Relaxed structures: TaPtSe4

In TaPtSe4, every Se atom was replaced by S or Te. Each began in the structure of TaPtSe4, and the atoms and the lattice relaxed within its symmetry.

TaPtTe4 (P2/m), unstable to distortion according to a learned potential, relaxed in PBE+D3(BJ) (GPAW):
{"group": "P2/m", "cell": {"a": 5.801, "b": 3.837, "c": 6.963, "beta": 91.12}, "sites": [["Pt", "1a", 0, 0, 0], ["Ta", "1f", 0, 0.5, 0.5], ["Te", "2m", 0.2797, 0, 0.3305], ["Te", "2n", 0.2556, 0.5, 0.8384]]}

TaPtS4 (P2/m), held on the lattice of TaPtSe4, relaxed in PBE+D3(BJ) (GPAW):
{"group": "P2/m", "cell": {"a": 5.739, "b": 3.627, "c": 6.246, "beta": 90.51}, "sites": [["Pt", "1a", 0, 0, 0], ["S", "2m", 0.2367, 0, 0.675], ["S", "2n", 0.2248, 0.5, 0.1659], ["Ta", "1f", 0, 0.5, 0.5]]}
